Relaxed structures: Cu2CdSnS4

A uniaxial stress strained Cu2CdSnS4 along [100]. Positive strain is tensile. The atoms and the rest of the lattice relaxed, so that the only stress is the imposed one.

Cu2CdSnS4 (I-42m), relaxed in MS0 (VASP):
{"group": "I-42m", "cell": {"a": 5.594, "c": 10.898}, "sites": [["Cd", "2a", 0, 0, 0], ["Cu", "4d", 0, 0.5, 0.25], ["S", "8i", 0.2416, 0.2416, 0.6399], ["Sn", "2b", 0, 0, 0.5]]}

Cu2CdSnS4 (I-42m), relaxed in vdW-DF-cx (SIESTA):
{"group": "I-42m", "cell": {"a": 5.602, "c": 10.907}, "sites": [["Cd", "2a", 0, 0, 0], ["Cu", "4d", 0, 0.5, 0.25], ["S", "8i", 0.2449, 0.2449, 0.6415], ["Sn", "2b", 0, 0, 0.5]]}

Cu2CdSnS4 (I-42m), -1% uniaxial strain along [100], relaxed in HSE06 (VASP):
{"group": "I222", "cell": {"a": 5.562, "b": 5.642, "c": 10.952}, "sites": [["Cd", "2a", 0, 0, 0], ["Cu", "4j", 0, 0.5, 0.2506], ["S", "8k", 0.24, 0.2392, 0.6364], ["Sn", "2c", 0, 0, 0.5]]}

Cu2CdSnS4 (I-42m), -1% uniaxial strain along [100], relaxed in PBEsol (VASP):
{"group": "I222", "cell": {"a": 5.482, "b": 5.562, "c": 10.871}, "sites": [["Cd", "2a", 0, 0, 0], ["Cu", "4j", 0, 0.5, 0.2506], ["S", "8k", 0.2437, 0.243, 0.6414], ["Sn", "2c", 0, 0, 0.5]]}

Cu2CdSnS4 (I-42m), -1% uniaxial strain along [100], relaxed in r2SCAN (VASP):
{"group": "I222", "cell": {"a": 5.529, "b": 5.609, "c": 10.922}, "sites": [["Cd", "2a", 0, 0, 0], ["Cu", "4j", 0, 0.5, 0.2505], ["S", "8k", 0.2415, 0.241, 0.6396], ["Sn", "2c", 0, 0, 0.5]]}

Cu2CdSnS4 (I-42m), -1% uniaxial strain along [100], relaxed in MS0 (VASP):
{"group": "I222", "cell": {"a": 5.539, "b": 5.61, "c": 10.955}, "sites": [["Cd", "2a", 0, 0, 0], ["Cu", "4j", 0, 0.5, 0.2506], ["S", "8k", 0.242, 0.2414, 0.6398], ["Sn", "2c", 0, 0, 0.5]]}

Cu2CdSnS4 (I-42m), -1% uniaxial strain along [100], relaxed in vdW-DF-cx (SIESTA):
{"group": "I222", "cell": {"a": 5.546, "b": 5.63, "c": 10.943}, "sites": [["Cd", "2a", 0, 0, 0], ["Cu", "4j", 0, 0.5, 0.2513], ["S", "8k", 0.2457, 0.2443, 0.6414], ["Sn", "2c", 0, 0, 0.5]]}

Cu2CdSnS4 (I-42m), -0.5% uniaxial strain along [100], relaxed in HSE06 (VASP):
{"group": "I222", "cell": {"a": 5.59, "b": 5.63, "c": 10.932}, "sites": [["Cd", "2a", 0, 0, 0], ["Cu", "4j", 0, 0.5, 0.2503], ["S", "8k", 0.2397, 0.2394, 0.6364], ["Sn", "2c", 0, 0, 0.5]]}

Cu2CdSnS4 (I-42m), -0.5% uniaxial strain along [100], relaxed in PBEsol (VASP):
{"group": "I222", "cell": {"a": 5.509, "b": 5.549, "c": 10.85}, "sites": [["Cd", "2a", 0, 0, 0], ["Cu", "4j", 0, 0.5, 0.2503], ["S", "8k", 0.2435, 0.2431, 0.6414], ["Sn", "2c", 0, 0, 0.5]]}

Cu2CdSnS4 (I-42m), -0.5% uniaxial strain along [100], relaxed in r2SCAN (VASP):
{"group": "I222", "cell": {"a": 5.557, "b": 5.597, "c": 10.902}, "sites": [["Cd", "2a", 0, 0, 0], ["Cu", "4j", 0, 0.5, 0.2502], ["S", "8k", 0.2413, 0.2411, 0.6397], ["Sn", "2c", 0, 0, 0.5]]}

Cu2CdSnS4 (I-42m), -0.5% uniaxial strain along [100], relaxed in MS0 (VASP):
{"group": "I222", "cell": {"a": 5.566, "b": 5.604, "c": 10.923}, "sites": [["Cd", "2a", 0, 0, 0], ["Cu", "4j", 0, 0.5, 0.2504], ["S", "8k", 0.2418, 0.2414, 0.6399], ["Sn", "2c", 0, 0, 0.5]]}

Cu2CdSnS4 (I-42m), -0.5% uniaxial strain along [100], relaxed in vdW-DF-cx (SIESTA):
{"group": "I222", "cell": {"a": 5.574, "b": 5.616, "c": 10.922}, "sites": [["Cd", "2a", 0, 0, 0], ["Cu", "4j", 0, 0.5, 0.2505], ["S", "8k", 0.2452, 0.2447, 0.6414], ["Sn", "2c", 0, 0, 0.5]]}

Cu2CdSnS4 (I-42m), +0.5% uniaxial strain along [100], relaxed in HSE06 (VASP):
{"group": "I222", "cell": {"a": 5.605, "b": 5.646, "c": 10.891}, "sites": [["Cd", "2a", 0, 0, 0], ["Cu", "4j", 0, 0.5, 0.2503], ["S", "8k", 0.2396, 0.2393, 0.3635], ["Sn", "2c", 0, 0, 0.5]]}

Cu2CdSnS4 (I-42m), +0.5% uniaxial strain along [100], relaxed in PBEsol (VASP):
{"group": "I222", "cell": {"a": 5.524, "b": 5.565, "c": 10.809}, "sites": [["Cd", "2a", 0, 0, 0], ["Cu", "4j", 0, 0.5, 0.2503], ["S", "8k", 0.2434, 0.2431, 0.3585], ["Sn", "2c", 0, 0, 0.5]]}

Cu2CdSnS4 (I-42m), +0.5% uniaxial strain along [100], relaxed in r2SCAN (VASP):
{"group": "I222", "cell": {"a": 5.572, "b": 5.612, "c": 10.861}, "sites": [["Cd", "2a", 0, 0, 0], ["Cu", "4j", 0, 0.5, 0.2504], ["S", "8k", 0.2413, 0.2409, 0.3602], ["Sn", "2c", 0, 0, 0.5]]}

Cu2CdSnS4 (I-42m), +0.5% uniaxial strain along [100], relaxed in vdW-DF-cx (SIESTA):
{"group": "I222", "cell": {"a": 5.591, "b": 5.63, "c": 10.88}, "sites": [["Cd", "2a", 0, 0, 0], ["Cu", "4j", 0, 0.5, 0.2505], ["S", "8k", 0.2452, 0.2446, 0.3585], ["Sn", "2c", 0, 0, 0.5]]}

Cu2CdSnS4 (I-42m), +1% uniaxial strain along [100], relaxed in HSE06 (VASP):
{"group": "I222", "cell": {"a": 5.593, "b": 5.674, "c": 10.872}, "sites": [["Cd", "2a", 0, 0, 0], ["Cu", "4j", 0, 0.5, 0.2506], ["S", "8k", 0.2397, 0.2391, 0.3635], ["Sn", "2c", 0, 0, 0.5]]}

Cu2CdSnS4 (I-42m), +1% uniaxial strain along [100], relaxed in PBEsol (VASP):
{"group": "I222", "cell": {"a": 5.511, "b": 5.592, "c": 10.792}, "sites": [["Cd", "2a", 0, 0, 0], ["Cu", "4j", 0, 0.5, 0.2506], ["S", "8k", 0.2435, 0.2429, 0.3584], ["Sn", "2c", 0, 0, 0.5]]}

Cu2CdSnS4 (I-42m), +1% uniaxial strain along [100], relaxed in r2SCAN (VASP):
{"group": "I222", "cell": {"a": 5.56, "b": 5.64, "c": 10.84}, "sites": [["Cd", "2a", 0, 0, 0], ["Cu", "4j", 0, 0.5, 0.2508], ["S", "8k", 0.2415, 0.2407, 0.3602], ["Sn", "2c", 0, 0, 0.5]]}

Cu2CdSnS4 (I-42m), +1% uniaxial strain along [100], relaxed in MS0 (VASP):
{"group": "I222", "cell": {"a": 5.574, "b": 5.65, "c": 10.853}, "sites": [["Cd", "2a", 0, 0, 0], ["Cu", "4j", 0, 0.5, 0.2501], ["S", "8k", 0.2416, 0.2414, 0.36], ["Sn", "2c", 0, 0, 0.5]]}

Cu2CdSnS4 (I-42m), +1% uniaxial strain along [100], relaxed in vdW-DF-cx (SIESTA):
{"group": "I222", "cell": {"a": 5.577, "b": 5.658, "c": 10.861}, "sites": [["Cd", "2a", 0, 0, 0], ["Cu", "4j", 0, 0.5, 0.2511], ["S", "8k", 0.2455, 0.2442, 0.3584], ["Sn", "2c", 0, 0, 0.5]]}

Cu2CdSnS4 (I-42m), +1% uniaxial strain along [100], other dimensions held, relaxed in HSE06 (VASP):
{"group": "I222", "cell": {"a": 5.618, "b": 5.674, "c": 10.912}, "sites": [["Cd", "2a", 0, 0, 0], ["Cu", "4j", 0, 0.5, 0.2505], ["S", "8k", 0.2395, 0.239, 0.3637], ["Sn", "2c", 0, 0, 0.5]]}

Cu2CdSnS4 (I-42m), +1% uniaxial strain along [100], other dimensions held, relaxed in PBEsol (VASP):
{"group": "I222", "cell": {"a": 5.537, "b": 5.592, "c": 10.829}, "sites": [["Cd", "2a", 0, 0, 0], ["Cu", "4j", 0, 0.5, 0.2504], ["S", "8k", 0.2433, 0.2429, 0.3586], ["Sn", "2c", 0, 0, 0.5]]}

Cu2CdSnS4 (I-42m), +1% uniaxial strain along [100], other dimensions held, relaxed in r2SCAN (VASP):
{"group": "I222", "cell": {"a": 5.584, "b": 5.64, "c": 10.881}, "sites": [["Cd", "2a", 0, 0, 0], ["Cu", "4j", 0, 0.5, 0.2504], ["S", "8k", 0.2412, 0.2408, 0.3604], ["Sn", "2c", 0, 0, 0.5]]}

Cu2CdSnS4 (I-42m), +1% uniaxial strain along [100], other dimensions held, relaxed in MS0 (VASP):
{"group": "I222", "cell": {"a": 5.594, "b": 5.65, "c": 10.897}, "sites": [["Cd", "2a", 0, 0, 0], ["Cu", "4j", 0, 0.5, 0.2501], ["S", "8k", 0.2415, 0.2413, 0.3602], ["Sn", "2c", 0, 0, 0.5]]}

Cu2CdSnS4 (I-42m), +1% uniaxial strain along [100], other dimensions held, relaxed in vdW-DF-cx (SIESTA):
{"group": "I222", "cell": {"a": 5.602, "b": 5.658, "c": 10.907}, "sites": [["Cd", "2a", 0, 0, 0], ["Cu", "4j", 0, 0.5, 0.2506], ["S", "8k", 0.245, 0.2444, 0.3585], ["Sn", "2c", 0, 0, 0.5]]}
